Cubic MnRuNiGe from first principles

MnRuNiGe was modelled from MnRhNiSn (F-43m; itself made from Ni2MnSn by substitution) by replacing Sn by Ge, then replacing Rh by Co, then replacing Co by Ru.

Method
The geometry is from PBEsol (VASP, 500 eV cutoff) under symmetry constraints. Values from the machine-learned potential MACE-MPA-0 follow a separate relaxation.

Computing times, on virtual CPUs of a shared server
Method | k-points | One run
PBEsol (VASP) | 11×11×11 | 1.9 min on 1 CPU
MACE-MPA-0 | n/a | under 1 s on 1 CPU
One run is the wall time to compute the 4-atom cell from scratch, at fixed geometry with those k-points, plus any analysis of its bands, orbitals and charges, which differs between methods.

The density of states is a broadened average over interpolated bands, and can be 20% or more from the value at the Fermi level itself. The formation energy's elemental references include antiferromagnetic fcc Mn. Bulk MnRuNiGe was computed with parallel spins. At its relaxed geometry under PBEsol, one antiparallel start ends within 15 meV per magnetic atom, so the true order is left open.

Structure
data_MnRuNiGe
_symmetry_space_group_name_H-M 'F-43m'
_symmetry_Int_Tables_number 216
_cell_length_a 5.858
_cell_length_b 5.858
_cell_length_c 5.858
_cell_angle_alpha 90
_cell_angle_beta 90
_cell_angle_gamma 90
loop_
_atom_site_label
_atom_site_fract_x
_atom_site_fract_y
_atom_site_fract_z
Mn1 0 0 0
Ni1 0.25 0.25 0.75
Ru1 0.25 0.25 0.25
Ge1 0 0 0.5

Properties
Formation energy (eV/atom): PBEsol gives −0.171, MACE-MPA-0 gives −0.188
Spin moment per atom (μB): PBEsol gives 1.05
Volume per atom (Å³): PBEsol gives 12.56, MACE-MPA-0 gives 13.13
Bulk modulus (GPa): MACE-MPA-0 gives 203
Density of states at E_F (states/eV per atom): PBEsol gives 0.74
Highest phonon at Γ (cm⁻¹): PBEsol gives 245, MACE-MPA-0 gives 221

It has no band gap in PBEsol, and the states at the Fermi level are mainly Ni d, Ru d and Mn d.

Stability
At 0 K, PBEsol finds no imaginary vibration at the zone centre.